Hexagonal Zr4C2TeSe from first principles

The starting structure is a calculated one from the Open Quantum Materials Database.

Method
The geometry is from r2SCAN (our DFT code, 500 eV cutoff) under symmetry constraints. Values from PBEsol (our DFT code) and the machine-learned potential MACE-MPA-0 follow a separate relaxation.

Computing times, on virtual CPUs of a shared Intel Xeon server
Method | k-points | One run
r2SCAN (our DFT code) | 13×13×3 | 97 s on 1 CPU
r2SCAN (VASP) | 13×13×3 | not given
PBEsol (our DFT code) | 13×13×3 | 66 s on 1 CPU
r2SCAN+SOC (our DFT code) | 13×13×3 | 3.8 min on 1 CPU
HSE06 (our DFT code) | 12×12×3 | 1.7 min on 8 CPUs
HSEsol (our DFT code) | 12×12×3 | 97 s on 8 CPUs
MACE-MPA-0 | n/a | under 1 s on 1 CPU
One run is the wall time to compute the 8-atom cell from scratch, at fixed geometry with those k-points, plus any analysis of its bands, orbitals and charges, which differs between methods.

The formation energy's elemental references include diamond-cubic C. The density of states is a broadened average over interpolated bands, and can be 20% or more from the value at the Fermi level itself.

Structure
{"space_group": "P-6m2 (No. 187)", "abc_angstrom": [3.522, 3.522, 12.924], "angles": [90, 90, 120], "sites": [["C", "2h", 0.3333, 0.6667, 0.2593], ["Se", "1b", 0, 0, 0.5], ["Zr", "2i", 0.6667, 0.3333, 0.3504], ["Zr", "2g", 0, 0, 0.1665], ["Te", "1e", 0.6667, 0.3333, 0]]}

Stability
At 0 K, PBEsol finds no imaginary vibration at the zone centre.

Properties
Formation energy (eV/atom): r2SCAN gives −1.252, PBEsol gives −1.172, MACE-MPA-0 gives −1.068
Volume per atom (Å³): r2SCAN gives 17.36, PBEsol gives 16.79, MACE-MPA-0 gives 17.37
Bulk modulus (GPa): PBEsol gives 157, MACE-MPA-0 gives 150
Density of states at E_F (states/eV per atom): r2SCAN gives 0.22, PBEsol gives 0.22
Shear modulus (GPa): PBEsol gives 107, MACE-MPA-0 gives 87
Debye temperature from elasticity (K): PBEsol gives 490, MACE-MPA-0 gives 446
Highest phonon at Γ (cm⁻¹): PBEsol gives 547, MACE-MPA-0 gives 440

It has no band gap in r2SCAN, and the states at the Fermi level are mainly Zr d. It has none in HSE06 or HSEsol either.